Relaxed structures: Hf2ZrSnS8

Sheets with different numbers of (100) layers were taken from layered Hf2ZrSnS8, stacked as in the bulk. Indices refer to the conventional cell of the ordered crystal (C2/m). Each sheet stands free in vacuum, and its atoms and in-plane lattice relaxed.

Hf2ZrSnS8 (C2/m), relaxed in r2SCAN+D3(BJ):
{"group": "C2/m", "cell": {"a": 13.448, "b": 3.644, "c": 12.692, "beta": 118.64}, "sites": [["Hf", "4i", 0.006, 0.5, 0.7509], ["S", "4i", 0.1189, 0, 0.3915], ["S", "4i", 0.1209, 0.5, 0.1461], ["S", "4i", 0.1243, 0.5, 0.6453], ["S", "4i", 0.125, 0, 0.8948], ["Sn", "2a", 0, 0, 0], ["Zr", "2c", 0, 0, 0.5]]}

Hf2ZrSnS8 (C2/m), relaxed in rVV10:
{"group": "C2/m", "cell": {"a": 13.434, "b": 3.689, "c": 12.87, "beta": 119.22}, "sites": [["Hf", "4i", 0.0081, 0.5, 0.7505], ["S", "4i", 0.1202, 0, 0.3929], ["S", "4i", 0.1233, 0.5, 0.1497], ["S", "4i", 0.1272, 0.5, 0.6456], ["S", "4i", 0.1285, 0, 0.8947], ["Sn", "2a", 0, 0, 0], ["Zr", "2c", 0, 0, 0.5]]}

Hf2ZrSnS8 (C2/m), relaxed in r2SCAN+D3(BJ)-ATM+SOC:
{"group": "C2/m", "cell": {"a": 13.526, "b": 3.646, "c": 12.702, "beta": 118.48}, "sites": [["Hf", "4i", 0.0062, 0.5, 0.7511], ["S", "4i", 0.1178, 0, 0.3908], ["S", "4i", 0.1199, 0.5, 0.1456], ["S", "4i", 0.1234, 0.5, 0.6449], ["S", "4i", 0.1242, 0, 0.8944], ["Sn", "2a", 0, 0, 0], ["Zr", "2c", 0, 0, 0.5]]}

A sheet of Hf2ZrSnS8 (C2/m), 1 layer, relaxed in r2SCAN+D3(BJ):
12
Lattice="12.7012 0 0 0 3.6498 0 0 0 16.0139" pbc="T T F"
S 10.578 0 6.482
S 7.373 1.825 6.522
S 4.181 0 6.649
S 1.095 1.825 6.6
Hf 9.503 1.825 7.876
Sn 0 0 8.007
Zr 6.351 0 8.007
Hf 3.198 1.825 8.138
S 8.521 0 9.365
S 11.606 1.825 9.414
S 2.124 0 9.532
S 5.328 1.825 9.492

A sheet of Hf2ZrSnS8 (C2/m), 1 layer, relaxed in rVV10:
12
Lattice="12.8523 0 0 0 3.6891 0 0 0 16.0139" pbc="T T F"
S 10.689 0 6.423
S 7.429 1.845 6.489
S 1.147 1.845 6.595
S 4.222 0 6.67
Hf 9.599 1.845 7.815
Sn 0 0 8.007
Zr 6.426 0 8.007
Hf 3.253 1.845 8.199
S 8.63 0 9.344
S 11.705 1.845 9.419
S 5.423 1.845 9.525
S 2.164 0 9.591

A sheet of Hf2ZrSnS8 (C2/m), 1 layer, relaxed in r2SCAN+D3(BJ)-ATM+SOC:
12
Lattice="12.7006 0 0 0 3.6492 0 0 0 16.0139" pbc="T T F"
S 10.576 0 6.484
S 7.374 1.825 6.523
S 4.18 0 6.649
S 1.095 1.825 6.6
Hf 9.503 1.825 7.877
Sn 0 0 8.007
Zr 6.35 0 8.007
Hf 3.198 1.825 8.136
S 8.52 0 9.365
S 11.605 1.825 9.414
S 2.124 0 9.53
S 5.327 1.825 9.491

A sheet of Hf2ZrSnS8 (C2/m), 2 layers, relaxed in r2SCAN+D3(BJ):
24
Lattice="12.6965 0 0 0 3.6477 0 0 0 21.8764" pbc="T T F"
S 10.57 0 6.474
S 1.095 1.824 6.547
S 7.392 1.824 6.511
S 4.21 0 6.593
Hf 9.508 1.824 7.883
Sn 0.011 0 7.963
Zr 6.359 0 7.989
Hf 3.209 1.824 8.069
S 8.518 0 9.367
S 11.628 1.824 9.388
S 2.143 0 9.463
S 5.32 1.824 9.457
S 10.611 0 12.419
S 1.092 1.824 12.414
S 4.303 0 12.489
S 7.412 1.824 12.51
Hf 0.025 0 13.808
Sn 3.223 1.824 13.913
Zr 9.572 1.824 13.888
Hf 6.422 0 13.994
S 2.139 0 15.329
S 11.72 1.824 15.283
S 8.539 0 15.365
S 5.361 1.824 15.402

A sheet of Hf2ZrSnS8 (C2/m), 2 layers, relaxed in rVV10:
24
Lattice="12.8611 0 0 0 3.6898 0 0 0 21.8764" pbc="T T F"
S 10.687 0 6.453
S 7.467 1.845 6.504
S 4.268 0 6.611
S 1.138 1.845 6.551
Hf 9.614 1.845 7.865
Sn 0.011 0 7.983
Zr 6.442 0 8.007
Hf 3.269 1.845 8.117
S 8.627 0 9.384
S 11.747 1.845 9.423
S 2.195 0 9.518
S 5.41 1.845 9.502
S 10.727 0 12.375
S 1.081 1.845 12.359
S 4.39 0 12.454
S 7.51 1.845 12.492
Hf 0.007 0 13.76
Sn 3.265 1.845 13.893
Zr 9.696 1.845 13.87
Hf 6.523 0 14.011
S 2.139 0 15.325
S 11.87 1.845 15.265
S 8.671 0 15.372
S 5.451 1.845 15.423

A sheet of Hf2ZrSnS8 (C2/m), 2 layers, relaxed in r2SCAN+D3(BJ)-ATM+SOC:
24
Lattice="12.7012 0 0 0 3.6486 0 0 0 21.8764" pbc="T T F"
S 10.572 0 6.457
S 1.095 1.824 6.531
S 7.394 1.824 6.494
S 4.209 0 6.578
Sn 0.01 0 7.946
Hf 9.51 1.824 7.864
Zr 6.359 0 7.971
Hf 3.209 1.824 8.053
S 8.521 0 9.347
S 2.142 0 9.446
S 5.32 1.824 9.439
S 11.63 1.824 9.369
S 10.617 0 12.437
S 1.094 1.824 12.431
S 4.307 0 12.507
S 7.416 1.824 12.529
Hf 0.027 0 13.823
Sn 3.226 1.824 13.93
Zr 9.578 1.824 13.906
Hf 6.426 0 14.012
S 2.141 0 15.345
S 11.728 1.824 15.299
S 8.543 0 15.383
S 5.365 1.824 15.419

A sheet of Hf2ZrSnS8 (C2/m), 3 layers, relaxed in r2SCAN+D3(BJ):
36
Lattice="12.6946 0 0 0 3.6472 0 0 0 27.7389" pbc="T T F"
S 10.571 0 6.46
S 1.097 1.824 6.534
S 7.394 1.824 6.494
S 4.21 0 6.578
Hf 9.509 1.824 7.868
Sn 0.012 0 7.95
Zr 6.359 0 7.971
Hf 3.21 1.824 8.054
S 2.144 0 9.449
S 8.518 0 9.351
S 5.322 1.824 9.44
S 11.627 1.824 9.374
S 4.308 0 12.443
S 10.625 0 12.404
S 1.091 1.824 12.397
S 7.438 1.824 12.465
Hf 0.033 0 13.8
Hf 6.435 0 13.939
Sn 3.234 1.824 13.869
Zr 9.581 1.824 13.869
S 2.16 0 15.296
S 8.537 0 15.335
S 5.377 1.824 15.342
S 11.724 1.824 15.274
S 4.324 0 18.29
S 1.146 1.824 18.299
S 10.644 0 18.388
S 7.536 1.824 18.365
Hf 3.258 1.824 19.685
Zr 0.109 0 19.768
Sn 6.455 0 19.789
Hf 9.654 1.824 19.871
S 2.258 0 21.161
S 5.371 1.824 21.205
S 11.769 1.824 21.245
S 8.592 0 21.279

A sheet of Hf2ZrSnS8 (C2/m), 3 layers, relaxed in rVV10:
36
Lattice="12.8667 0 0 0 3.6903 0 0 0 27.7389" pbc="T T F"
S 10.693 0 6.469
S 7.473 1.845 6.516
S 4.269 0 6.626
S 1.138 1.845 6.569
Hf 9.62 1.845 7.879
Sn 0.012 0 8.001
Zr 6.446 0 8.018
Hf 3.271 1.845 8.133
S 8.631 0 9.396
S 11.752 1.845 9.44
S 2.198 0 9.534
S 5.416 1.845 9.513
S 4.394 0 12.423
S 10.751 0 12.38
S 1.078 1.845 12.367
S 7.547 1.845 12.457
Hf 0.013 0 13.778
Sn 3.278 1.845 13.869
Zr 9.711 1.845 13.869
Hf 6.542 0 13.961
S 2.162 0 15.316
S 11.875 1.845 15.282
S 8.671 0 15.359
S 5.477 1.845 15.372
S 4.358 0 18.204
S 1.14 1.845 18.226
S 10.791 0 18.343
S 7.67 1.845 18.299
Hf 3.284 1.845 19.606
Zr 0.109 0 19.721
Sn 6.544 0 19.738
Hf 9.802 1.845 19.86
S 2.286 0 21.112
S 5.417 1.845 21.17
S 11.949 1.845 21.222
S 8.729 0 21.27

A sheet of Hf2ZrSnS8 (C2/m), 3 layers, relaxed in r2SCAN+D3(BJ)-ATM+SOC:
36
Lattice="12.7016 0 0 0 3.6486 0 0 0 27.7389" pbc="T T F"
S 10.575 0 6.419
S 4.21 0 6.539
S 1.097 1.824 6.494
S 7.398 1.824 6.454
Hf 9.513 1.824 7.826
Sn 0.012 0 7.909
Zr 6.362 0 7.93
Hf 3.211 1.824 8.015
S 8.523 0 9.308
S 11.632 1.824 9.332
S 2.144 0 9.408
S 5.324 1.824 9.399
S 4.312 0 12.444
S 10.631 0 12.403
S 1.092 1.824 12.395
S 7.44 1.824 12.468
Hf 0.033 0 13.797
Hf 6.439 0 13.942
Sn 3.236 1.824 13.869
Zr 9.587 1.824 13.869
S 2.159 0 15.295
S 8.542 0 15.336
S 5.379 1.824 15.344
S 11.733 1.824 15.271
S 4.327 0 18.331
S 1.148 1.824 18.34
S 10.65 0 18.431
S 7.541 1.824 18.407
Hf 3.26 1.824 19.724
Zr 0.109 0 19.809
Sn 6.46 0 19.83
Hf 9.66 1.824 19.913
S 2.261 0 21.2
S 5.374 1.824 21.245
S 8.598 0 21.32
S 11.775 1.824 21.285
